Computed properties of Fe2Pd4Se3S (Cm)

Fe2Pd4Se3S was built from FePd2Se2 (Ibam) by replacing 25% of the Se by S in an ordered pattern.

We optimised the atoms and lattice with plane-wave PBEsol in our DFT code, keeping the symmetry. We then ran the hybrid HSE06 (our DFT code) on the result. For comparison we relaxed it with the machine-learned potential PET-OMat-S.

Computing times, on virtual CPUs of a shared AMD EPYC server
Method | k-points | One run
PBEsol (our DFT code) | 9×9×9 | 2.1 min on 2 CPUs
r2SCAN (VASP) | 9×9×9 | not given
HSE06 (our DFT code) | 9×9×9 | 6.2 min on 16 CPUs
HSE12s (our DFT code) | 5×5×5 | 2.4 min on 4 CPUs
PET-OMat-S | n/a | under 1 s on 1 CPU
One run is the wall time to compute the 10-atom cell from scratch, at fixed geometry with those k-points, plus any analysis of its bands, orbitals and charges, which differs between methods.

The properties listed below are for a state with no moment on Fe. The formation energy's elemental references include the S8 molecule. HSE06 tends to make a metal's bands too wide and its moments too large, so a GGA is often nearer to measurement. The density of states is a broadened average over interpolated bands, and can be 20% or more from the value at the Fermi level itself.

The crystal is monoclinic (Cm). Its primitive cell in fractional coordinates:
a, b, c = 6.431, 6.431, 6.407 Å; α, β, γ = 126.29°, 73.19°, 134.3°
Fe 0.7508 0.7501 0.0102
Fe 0.2601 0.2595 0.0102
S 0.6387 0.698 0.3367
Se 0.3545 0.2997 0.6542
Se 0.8586 0.2048 0.0634
Se 0.1457 0.7956 0.9413
Pd 0.881 0.63 0.5109
Pd 0.1079 0.3795 0.4874
Pd 0.6146 0.1022 0.7168
Pd 0.3882 0.8807 0.2688

Property | PBEsol | HSE06 | PET-OMat-S
Formation energy (eV/atom) | −0.350 | n/a | −0.271
Volume per atom (Å³) | 14.93 | n/a | 15.75
Bulk modulus (GPa) | n/a | n/a | 114
Density of states within 0.4 eV of E_F (states/eV per atom) | 0.55 | 0.26 | n/a

It has no band gap in PBEsol, and the states at the Fermi level are mainly Fe d and Pd d. It has none in HSE06 either.

At 0 K, PET-OMat-S finds no imaginary vibration in a supercell of 80 atoms. Its PBEsol energy of mixing from FePd2Se2 and FePd2S2 in the Ibam structure is +4 meV/atom.